Relaxed structures: Ni5Sb2

In Ni5Sb2, one Ni atom in 20 (site 3 of 4) was replaced by Mn or Au. All runs used one cell of 28 atoms, in which the atoms and the lattice relaxed.

Ni5Sb2 (P-1), relaxed in r2SCAN:
{"group": "P-1", "cell": {"a": 5.402, "b": 6.077, "c": 6.961, "alpha": 115.57, "beta": 112.81, "gamma": 90.0}, "sites": [["Ni", "2i", 0.0189, 0.744, 0.5397], ["Ni", "2i", 0.1041, 0.4036, 0.208], ["Ni", "2i", 0.2492, 0.0001, 0.0001], ["Ni", "2i", 0.3739, 0.1521, 0.7475], ["Ni", "2i", 0.4793, 0.2559, 0.4603], ["Sb", "2i", 0.1257, 0.8481, 0.2516], ["Sb", "2i", 0.3951, 0.599, 0.7906]]}

Ni5Sb2 (P-1), relaxed in PBEsol:
{"group": "P-1", "cell": {"a": 5.355, "b": 6.067, "c": 6.934, "alpha": 64.38, "beta": 67.31, "gamma": 90.0}, "sites": [["Ni", "2i", 0.0217, 0.7415, 0.4583], ["Ni", "2i", 0.1283, 0.8523, 0.7432], ["Ni", "2i", 0.2503, 0.9999, 0.0001], ["Ni", "2i", 0.3972, 0.5958, 0.2055], ["Ni", "2i", 0.4801, 0.2585, 0.5417], ["Sb", "2i", 0.1026, 0.4031, 0.7951], ["Sb", "2i", 0.3737, 0.152, 0.2528]]}

Mn substituting for Ni (site 3 of 4) in Ni5Sb2 (P-1), 1 in 20, spin-polarized, relaxed in r2SCAN:
28
Lattice="6.4334 -2.7366 0.0059 3.5982 2.7375 5.3738 -2.8368 -5.476 5.369" pbc="T T T"
Sb 4.439 -1.356 0.882
Ni 2.243 0.018 1.348
Sb 0.237 -1.372 2.138
Ni 6.68 -1.361 2.178
Sb 3.377 -4.11 3.224
Ni 3.383 -1.365 3.203
Ni 1.312 -5.486 4.025
Ni 1.363 -2.735 4
Ni 1.353 -0.029 4.012
Ni 5.647 -4.102 4.542
Sb -0.797 -4.022 4.539
Sb 5.641 -1.447 4.552
Ni 3.581 -5.474 5.356
Ni 3.584 -2.722 5.356
Ni 3.611 -0.015 5.357
Ni 1.555 -4.101 6.211
Sb 1.557 -1.371 6.201
Ni 8.004 -1.363 6.199
Ni 5.855 -5.46 6.723
Ni 5.867 -2.719 6.749
Ni 5.849 -0.027 6.744
Sb 3.864 -4.092 7.462
Ni 3.808 -1.368 7.53
Sb 0.449 -4.092 8.577
Ni 6.964 -4.1 8.586
Ni 4.897 -5.425 9.413
Mn 2.796 -4.106 10.024
Ni 0.77 -2.723 10.723

Mn substituting for Ni (site 3 of 4) in Ni5Sb2 (P-1), 1 in 20, spin-polarized, relaxed in PBEsol:
28
Lattice="6.4004 -2.6981 -0.0005 3.5745 2.699 5.3689 -2.8275 -5.3989 5.3703" pbc="T T T"
Sb 4.395 -1.341 0.859
Ni 2.205 0.004 1.374
Sb 0.178 -1.347 2.161
Ni 6.605 -1.342 2.175
Sb 3.397 -4.05 3.207
Ni 3.399 -1.341 3.201
Ni 1.334 -5.421 3.987
Ni 1.375 -2.688 3.973
Ni 1.374 -0.013 3.988
Sb -0.779 -3.984 4.548
Ni 5.637 -4.042 4.575
Sb 5.625 -1.408 4.557
Ni 3.563 -5.394 5.353
Ni 3.562 -2.687 5.356
Ni 3.589 -0.002 5.362
Ni 1.503 -4.048 6.143
Sb 1.527 -1.348 6.191
Ni 7.929 -1.338 6.159
Ni 5.785 -5.39 6.749
Ni 5.792 -2.683 6.765
Ni 5.782 -0.007 6.759
Sb 3.762 -4.039 7.482
Ni 3.751 -1.347 7.535
Sb 0.525 -4.039 8.557
Ni 6.959 -4.047 8.573
Ni 4.905 -5.359 9.37
Mn 2.794 -4.05 10.025
Ni 0.763 -2.696 10.726
